Crystal record: K2H2S (I4/mmm)

K2H2S was derived from Rb2H2S (I4/mmm) by replacing Rb by K.

We optimised the atoms and lattice with plane-wave HSE06 in VASP, keeping the symmetry. We then ran rSCAN (Quantum ESPRESSO) on the result. For comparison we relaxed it with r2SCAN (VASP) and the machine-learned potential PET-OMAD-S.

Computing times, on virtual CPUs of a shared Intel Xeon server
Method | k-points | One run
HSE06 (VASP) | 4×4×4 | not given
r2SCAN (VASP) | 6×6×6 | not given
rSCAN (Quantum ESPRESSO) | 6×6×6 | 2.4 min on 1 CPU
DSH (VASP) | 3×3×3 | not given
HSE06+BSE (VASP) | 6×6×6 | not given
PET-OMAD-S | n/a | under 1 s on 1 CPU
One run is the wall time to compute the 5-atom cell from scratch, at fixed geometry with those k-points, plus any analysis of its bands, orbitals and charges, which differs between methods. One run of DSH (VASP) leaves out the run for its permittivity. Semilocal runs correct the energies, forces and stresses of HSE06 (VASP) for a coarse k-mesh, and a single run's time leaves them out. The time of a method with +BSE in its name includes its semilocal bands and screening, but not the run whose gap it borrows.

The formation energy's elemental references include the S8 molecule.

The crystal is tetragonal (I4/mmm). Its primitive cell in POSCAR format:
K2H2S
1.0
-2.6914 2.6914 3.5966
2.6914 -2.6914 3.5966
2.6914 2.6914 -3.5966
H S K
2 1 2
Direct
0.4478 0.4478 0
0.5522 0.5522 0
0 0 0
0.75 0.25 0.5
0.25 0.75 0.5

At 0 K, PBEsol in the program Quantum ESPRESSO finds it unstable, with imaginary vibration at the zone centre (down to 121i cm⁻¹), though r2SCAN finds no imaginary vibration at the zone centre.

Property | Method and value
Band gap (eV) | HSE06 gives 4.54, r2SCAN gives 3.93, rSCAN gives 3.82
Formation energy (eV/atom) | HSE06 gives −0.670, r2SCAN gives −0.761, PET-OMAD-S gives −0.650
Volume per atom (Å³) | HSE06 gives 20.84, r2SCAN gives 20.47, PET-OMAD-S gives 19.57
Bulk modulus (GPa) | PET-OMAD-S gives 23
Harmonic-mean electron mass (m_e) | r2SCAN gives 0.587
Harmonic-mean hole mass (m_e) | r2SCAN gives 2.51

In HSE06 the gap is indirect; the valence edge is mainly S p. The hybrid DSH in the program VASP disagrees on the band gap, giving 5.97 eV. Excitons were added by the Bethe-Salpeter equation (HSE06+BSE, in VASP), on r2SCAN bands moved rigidly to the gap of HSE06. In tests, such excitons' binding energies lay 10 to 90% above those of published calculations. The ions are held still. In a polar crystal their screening weakens the real binding, at times severalfold if it is well under 1 eV. The equation's k-mesh and limited bands can put its refractive index 5% off, or 10% near the absorption edge. HSE06's gap is often 1 to 3 eV too narrow in a wide-gap crystal, and about 1 eV in a thin film, which puts the excitons too low by as much, and an index up to 15% too high. In HSE06+BSE, the lowest direct exciton's binding energy is 1.24 eV, the lowest bright exciton's energy is 3.51 eV and the mean refractive index at 589 nm is 2.07. The binding energy counts from the smallest direct gap, and that exciton is bright.